Relaxed structures: Nb2Au

In Nb2Au, a fraction x of the Nb atoms was replaced by V. Every composition used one cell of 6 atoms with 4 of these sites, and the atoms and the lattice relaxed.

Nb2Au (Fmmm), relaxed in r2SCAN (our DFT code):
{"group": "Fmmm", "cell": {"a": 3.612, "b": 4.289, "c": 13.635}, "sites": [["Au", "4a", 0, 0, 0], ["Nb", "8i", 0, 0, 0.3335]]}

Nb2Au (Fmmm), relaxed in PBEsol (our DFT code):
{"group": "Fmmm", "cell": {"a": 3.555, "b": 4.258, "c": 13.59}, "sites": [["Au", "4a", 0, 0, 0], ["Nb", "8i", 0, 0, 0.3336]]}

Nb2Au (Fmmm), relaxed in TM (VASP):
{"group": "Fmmm", "cell": {"a": 3.587, "b": 4.279, "c": 13.568}, "sites": [["Au", "4a", 0, 0, 0], ["Nb", "8i", 0, 0, 0.3338]]}

Nb2Au (Fmmm), relaxed in HSE06 (our DFT code):
{"group": "Fmmm", "cell": {"a": 3.582, "b": 4.276, "c": 13.669}, "sites": [["Au", "4a", 0, 0, 0], ["Nb", "8i", 0, 0, 0.3328]]}

Nb2Au (Fmmm), relaxed in HSE12 (our DFT code):
{"group": "Fmmm", "cell": {"a": 3.579, "b": 4.268, "c": 13.679}, "sites": [["Au", "4a", 0, 0, 0], ["Nb", "8i", 0, 0, 0.3327]]}

Nb3VAu2 (Amm2), relaxed in PBEsol (our DFT code):
{"group": "Amm2", "cell": {"a": 3.492, "b": 4.21, "c": 13.434}, "sites": [["Au", "2a", 0, 0, 0.0065], ["Au", "2b", 0.5, 0, 0.4981], ["Nb", "2a", 0, 0, 0.3293], ["Nb", "2a", 0, 0, 0.665], ["Nb", "2b", 0.5, 0, 0.832], ["V", "2b", 0.5, 0, 0.169]]}

NbVAu (Cmmm), relaxed in PBEsol (our DFT code):
{"group": "Cmmm", "cell": {"a": 4.144, "b": 13.27, "c": 3.438}, "sites": [["Au", "2a", 0, 0, 0], ["Au", "2c", 0, 0.5, 0.5], ["Nb", "4i", 0, 0.331, 0], ["V", "4j", 0, 0.1707, 0.5]]}

NbVAu (Cmmm), relaxed in TM (VASP):
{"group": "Cmmm", "cell": {"a": 4.156, "b": 13.28, "c": 3.468}, "sites": [["Au", "2a", 0, 0, 0], ["Au", "2c", 0, 0.5, 0.5], ["Nb", "4i", 0, 0.3312, 0], ["V", "4j", 0, 0.17, 0.5]]}

NbVAu (Cmmm), relaxed in HSE06 (our DFT code):
{"group": "Cmmm", "cell": {"a": 4.136, "b": 13.436, "c": 3.453}, "sites": [["Au", "2a", 0, 0, 0], ["Au", "2c", 0, 0.5, 0.5], ["Nb", "4i", 0, 0.3298, 0], ["V", "4j", 0, 0.1707, 0.5]]}

NbVAu (Cmmm), relaxed in HSE12 (our DFT code):
{"group": "Cmmm", "cell": {"a": 4.125, "b": 13.443, "c": 3.455}, "sites": [["Au", "2a", 0, 0, 0], ["Au", "2c", 0, 0.5, 0.5], ["Nb", "4i", 0, 0.3295, 0], ["V", "4j", 0, 0.1704, 0.5]]}

NbV3Au2 (Amm2), relaxed in PBEsol (our DFT code):
{"group": "Amm2", "cell": {"a": 3.343, "b": 4.148, "c": 13.024}, "sites": [["Au", "2a", 0, 0, 0.0095], ["Au", "2b", 0.5, 0, 0.4964], ["Nb", "2b", 0.5, 0, 0.8295], ["V", "2a", 0, 0, 0.323], ["V", "2a", 0, 0, 0.669], ["V", "2b", 0.5, 0, 0.1725]]}

V2Au (Fmmm), relaxed in r2SCAN (our DFT code):
{"group": "Fmmm", "cell": {"a": 3.3, "b": 4.142, "c": 12.815}, "sites": [["Au", "4a", 0, 0, 0], ["V", "8i", 0, 0, 0.3259]]}

V2Au (Fmmm), relaxed in PBEsol (our DFT code):
{"group": "Fmmm", "cell": {"a": 3.279, "b": 4.122, "c": 12.707}, "sites": [["Au", "4a", 0, 0, 0], ["V", "8i", 0, 0, 0.3259]]}

V2Au (Fmmm), relaxed in TM (VASP):
{"group": "Fmmm", "cell": {"a": 3.278, "b": 4.157, "c": 12.787}, "sites": [["Au", "4a", 0, 0, 0], ["V", "8i", 0, 0, 0.3259]]}

V2Au (Fmmm), relaxed in HSE06 (our DFT code):
{"group": "Fmmm", "cell": {"a": 3.3, "b": 4.069, "c": 12.9}, "sites": [["Au", "4a", 0, 0, 0], ["V", "8i", 0, 0, 0.3259]]}
